Relaxed structures: Fe3Pt

One point defect at a time was put into Fe3Pt: Fe vacancy; Pt vacancy; Fe-on-Pt antisite. The perfect cell has 32 atoms. Its lattice was held, and the atoms relaxed.

Fe3Pt (Pm-3n), spin-polarized, relaxed in r2SCAN:
{"group": "Pm-3n", "cell": {"a": 4.729}, "sites": [["Fe", "6d", 0, 0.25, 0.5], ["Pt", "2a", 0, 0, 0]]}

Fe3Pt (Pm-3n), spin-polarized, relaxed in r2SCAN+rVV10:
{"group": "Pm-3n", "cell": {"a": 4.71}, "sites": [["Fe", "6d", 0, 0.25, 0.5], ["Pt", "2a", 0, 0, 0]]}

A neutral Fe vacancy in Fe3Pt (Pm-3n), 32-atom cell, spin-polarized, relaxed in r2SCAN:
{"group": "I-4m2", "cell": {"a": 9.457, "c": 9.457}, "sites": [["Fe", "2a", 0, 0, 0], ["Fe", "2b", 0, 0, 0.5], ["Fe", "2c", 0, 0.5, 0.25], ["Fe", "4e", 0, 0, 0.2515], ["Fe", "4f", 0, 0.5, 0.5133], ["Fe", "16j", 0.1247, 0.2504, 0.1263], ["Fe", "16j", 0.1256, 0.2498, 0.627], ["Pt", "8i", 0, 0.2505, 0.8753], ["Pt", "8i", 0, 0.2513, 0.3771]]}

A neutral Fe vacancy in Fe3Pt (Pm-3n), 32-atom cell, spin-polarized, relaxed in PBEsol:
{"group": "I-4m2", "cell": {"a": 9.314, "c": 9.314}, "sites": [["Fe", "2a", 0, 0, 0], ["Fe", "2b", 0, 0, 0.5], ["Fe", "2c", 0, 0.5, 0.25], ["Fe", "4e", 0, 0, 0.2511], ["Fe", "4f", 0, 0.5, 0.5132], ["Fe", "16j", 0.1245, 0.2505, 0.1255], ["Fe", "16j", 0.1258, 0.2497, 0.6266], ["Pt", "8i", 0, 0.251, 0.3767], ["Pt", "8i", 0, 0.2512, 0.8734]]}

A neutral Fe vacancy in Fe3Pt (Pm-3n), 32-atom cell, spin-polarized, relaxed in r2SCAN+rVV10:
{"group": "I-4m2", "cell": {"a": 9.421, "c": 9.421}, "sites": [["Fe", "2a", 0, 0, 0], ["Fe", "2b", 0, 0, 0.5], ["Fe", "2c", 0, 0.5, 0.25], ["Fe", "4e", 0, 0, 0.2514], ["Fe", "4f", 0, 0.5, 0.5141], ["Fe", "16j", 0.1247, 0.2504, 0.1262], ["Fe", "16j", 0.1256, 0.2498, 0.627], ["Pt", "8i", 0, 0.2507, 0.875], ["Pt", "8i", 0, 0.2514, 0.3771]]}

A neutral Pt vacancy in Fe3Pt (Pm-3n), 32-atom cell, spin-polarized, relaxed in r2SCAN:
{"group": "Im-3", "cell": {"a": 9.457}, "sites": [["Fe", "24g", 0, 0.1242, 0.2453], ["Fe", "24g", 0, 0.3752, 0.2497], ["Pt", "6b", 0, 0, 0.5], ["Pt", "8c", 0.25, 0.25, 0.25]]}

A neutral Pt vacancy in Fe3Pt (Pm-3n), 32-atom cell, spin-polarized, relaxed in PBEsol:
{"group": "Im-3", "cell": {"a": 9.314}, "sites": [["Fe", "24g", 0, 0.1231, 0.237], ["Fe", "24g", 0, 0.3751, 0.25], ["Pt", "6b", 0, 0, 0.5], ["Pt", "8c", 0.25, 0.25, 0.25]]}

A neutral Pt vacancy in Fe3Pt (Pm-3n), 32-atom cell, spin-polarized, relaxed in r2SCAN+rVV10:
{"group": "Im-3", "cell": {"a": 9.421}, "sites": [["Fe", "24g", 0, 0.1241, 0.2444], ["Fe", "24g", 0, 0.3752, 0.2498], ["Pt", "6b", 0, 0, 0.5], ["Pt", "8c", 0.25, 0.25, 0.25]]}

A neutral Fe-on-Pt antisite in Fe3Pt (Pm-3n), 32-atom cell, spin-polarized, relaxed in r2SCAN:
{"group": "Im-3", "cell": {"a": 9.457}, "sites": [["Fe", "2a", 0, 0, 0], ["Fe", "24g", 0, 0.1246, 0.2442], ["Fe", "24g", 0, 0.3752, 0.2503], ["Pt", "6b", 0, 0, 0.5], ["Pt", "8c", 0.25, 0.25, 0.25]]}

A neutral Fe-on-Pt antisite in Fe3Pt (Pm-3n), 32-atom cell, spin-polarized, relaxed in PBEsol:
{"group": "Im-3", "cell": {"a": 9.314}, "sites": [["Fe", "2a", 0, 0, 0], ["Fe", "24g", 0, 0.1237, 0.2426], ["Fe", "24g", 0, 0.3748, 0.25], ["Pt", "6b", 0, 0, 0.5], ["Pt", "8c", 0.25, 0.25, 0.25]]}

A neutral Fe-on-Pt antisite in Fe3Pt (Pm-3n), 32-atom cell, spin-polarized, relaxed in r2SCAN+rVV10:
{"group": "Im-3", "cell": {"a": 9.421}, "sites": [["Fe", "2a", 0, 0, 0], ["Fe", "24g", 0, 0.1246, 0.2442], ["Fe", "24g", 0, 0.3752, 0.2503], ["Pt", "6b", 0, 0, 0.5], ["Pt", "8c", 0.25, 0.25, 0.25]]}
